Relaxed structures: Hf3Si3P8

One point defect at a time was put into Hf3Si3P8: P vacancy (site 4 of 4); Hf-on-Si antisite (6-fold site); P-on-Si antisite (4-fold site). The perfect cell has 28 atoms. Its lattice was held, and the atoms relaxed.

Hf3Si3P8 (C2), relaxed in PBEsol (GPAW):
{"group": "C2", "cell": {"a": 11.161, "b": 8.528, "c": 7.503, "beta": 130.42}, "sites": [["Hf", "2b", 0, 0.2413, 0.5], ["Hf", "4c", 0.0009, 0.7335, 0.7453], ["P", "4c", 0.0049, 0.0406, 0.7737], ["P", "4c", 0.0058, 0.4387, 0.7707], ["P", "4c", 0.2048, 0.7526, 0.2006], ["P", "4c", 0.2207, 0.7833, 0.7097], ["Si", "2a", 0, 0.2328, 0], ["Si", "4c", 0.2462, 0.0141, 0.8835]]}

A neutral P vacancy (site 4 of 4) in Hf3Si3P8 (C2), 28-atom cell, relaxed in r2SCAN (VASP):
27
Lattice="-5.4596 0 5.2925 6.1438 0 6.0086 0 8.5779 0" pbc="T T T"
P 1.298 2.195 1.292
P -1.265 4.733 1.323
P -1.178 8.141 1.297
Hf -1.381 2.189 1.353
Si 0.776 4.201 2.2
Hf -2.699 6.524 2.638
Si -0.25 8.309 3.369
P -1.306 1.698 4.002
Hf -3.952 2.176 3.976
Hf 1.657 6.366 4.243
P 1.477 3.829 4.342
P 4.316 6.19 4.34
P -0.98 6.391 4.434
Si 0.178 2.407 5.786
Si 6.114 6.512 5.989
P 1.598 6.695 6.798
P -3.703 6.168 6.926
P -0.898 4.011 6.975
Hf -1.041 6.634 6.963
P -0.992 0.54 7.094
P 2.099 1.893 7.253
Si 1.106 8.566 7.908
Hf -2.264 2.39 8.292
Si -0.116 4.254 9.102
P 1.91 4.756 9.892
P 1.841 8.171 9.994
P -0.498 2.211 10.056

A neutral P vacancy (site 4 of 4) in Hf3Si3P8 (C2), 28-atom cell, relaxed in PBEsol (GPAW):
27
Lattice="-5.3994 0 5.2093 6.0917 0 5.9303 0 8.5279 0" pbc="T T T"
P -1.295 4.752 1.248
P -1.191 8.143 1.244
P 1.285 2.13 1.277
Hf -1.35 2.232 1.33
Si 0.766 4.165 2.176
Hf -2.667 6.545 2.637
Si -0.207 8.247 3.293
Hf -3.9 2.203 3.874
P -1.29 1.66 3.961
Hf 1.682 6.354 4.171
P 1.466 3.834 4.335
P 4.299 6.131 4.301
P -0.921 6.273 4.352
Si 0.156 2.399 5.715
Si 6.056 6.485 5.921
P 1.623 6.601 6.722
P -3.646 6.141 6.785
P -1.037 0.554 6.923
P -0.97 4.006 6.851
Hf -0.975 6.61 6.871
P 2.069 1.87 7.109
Si 1.077 8.496 7.824
Hf -2.27 2.368 8.22
Si -0.081 4.181 8.949
P 1.937 4.753 9.816
P -0.446 2.107 9.893
P 1.848 8.16 9.917

A neutral Hf-on-Si antisite (6-fold site) in Hf3Si3P8 (C2), 28-atom cell, relaxed in r2SCAN (VASP):
28
Lattice="-5.4596 0 5.2925 6.1438 0 6.0086 0 8.5779 0" pbc="T T T"
Si 0 6.587 0
Hf -1.359 2.215 1.337
P -1.196 8.167 1.291
P -1.207 4.759 1.373
Si 0.855 4.266 2.175
Hf -2.73 6.429 2.646
Hf 3.072 2.245 3.004
Si -0.476 8.502 3.4
P -1.518 1.868 3.924
P 1.619 0.42 4.147
P 1.552 3.957 4.286
Hf 1.744 6.495 4.3
P 4.361 6.215 4.401
P -0.907 6.538 4.419
P 4.876 2.242 4.778
Hf 0.342 2.121 5.651
P -4.192 2.242 6.523
P -3.677 6.215 6.9
P 1.591 6.538 6.882
P -0.868 3.957 7.016
Hf -1.06 6.495 7.001
P -0.935 0.42 7.154
P 2.203 1.868 7.377
Si 1.16 8.502 7.901
Si -0.171 4.266 9.126
P 1.891 4.759 9.928
Hf 2.043 2.215 9.964
P 1.88 8.167 10.01

A neutral Hf-on-Si antisite (6-fold site) in Hf3Si3P8 (C2), 28-atom cell, relaxed in PBEsol (GPAW):
28
Lattice="-5.3994 0 5.2093 6.0917 0 5.9303 0 8.5279 0" pbc="T T T"
Si 0 6.584 0
P -1.217 8.17 1.237
P -1.215 4.782 1.272
Hf -1.314 2.273 1.357
Si 0.852 4.195 2.163
Hf -2.7 6.444 2.605
Hf 3.046 2.288 2.965
Si -0.463 8.425 3.352
P -1.531 1.83 3.908
P 1.661 0.43 4.112
Hf 1.708 6.482 4.199
P 1.569 3.963 4.3
P 4.31 6.152 4.383
P -0.894 6.413 4.359
P 4.823 2.141 4.724
Hf 0.346 2.089 5.57
P -4.131 2.141 6.416
P -0.877 3.963 6.84
P -3.618 6.152 6.757
P 1.586 6.413 6.781
Hf -1.016 6.482 6.941
P -0.969 0.43 7.028
P 2.224 1.83 7.231
Si 1.155 8.425 7.788
Si -0.159 4.195 8.976
Hf 2.006 2.273 9.782
P 1.907 4.782 9.867
P 1.909 8.17 9.903

A neutral P-on-Si antisite (4-fold site) in Hf3Si3P8 (C2), 28-atom cell, relaxed in r2SCAN (VASP):
28
Lattice="-5.4596 0 5.2925 6.1438 0 6.0086 0 8.5779 0" pbc="T T T"
P 1.295 2.245 1.272
P -1.203 4.743 1.321
P -1.196 8.173 1.255
Hf -1.368 2.188 1.358
Si 0.82 4.219 2.27
Hf -2.668 6.428 2.599
Hf 3.099 2.193 3.062
Si -0.484 8.504 3.382
P -1.429 1.882 4.01
Hf -4.031 2.281 3.993
P 1.552 0.481 4.292
P 4.326 6.177 4.348
Hf 1.7 6.512 4.306
P 1.529 3.897 4.394
P -0.961 6.566 4.436
Si 0.346 2.195 5.637
P -0.837 3.868 6.921
P -3.714 6.193 6.949
P 1.553 6.624 6.912
Hf -1.126 6.438 7.01
P -0.82 0.472 7.073
P 2.133 1.862 7.331
P 1.168 8.539 7.882
Si -0.138 4.231 9.033
P 1.891 4.809 9.908
P 1.866 8.202 9.922
P -0.524 2.248 10.073
Si 0.656 6.499 11.256

A neutral P-on-Si antisite (4-fold site) in Hf3Si3P8 (C2), 28-atom cell, relaxed in PBEsol (GPAW):
28
Lattice="-5.3994 0 5.2093 6.0917 0 5.9303 0 8.5279 0" pbc="T T T"
P -1.208 4.752 1.194
P -1.208 8.183 1.186
Hf -1.318 2.251 1.368
Si 0.815 4.14 2.242
Hf 3.071 2.216 3.035
Si -0.485 8.403 3.333
Hf -3.993 2.331 3.883
P -1.413 1.842 3.988
Hf 1.645 6.513 4.225
P 1.567 0.494 4.308
P 1.552 3.91 4.377
P 4.27 6.108 4.351
P -0.979 6.422 4.377
Si 0.353 2.214 5.572
P -4.097 2.135 6.457
P -0.86 3.884 6.785
P -3.68 6.129 6.81
P 1.512 6.465 6.826
P -0.833 0.506 6.912
Hf -1.102 6.465 6.957
P 2.141 1.827 7.193
P 1.169 8.433 7.775
Hf 3.462 6.44 8.446
Si -0.123 4.166 8.907
P 1.925 4.83 9.827
P 1.915 8.199 9.819
P -0.488 2.131 9.923
Si 0.686 6.529 11.084
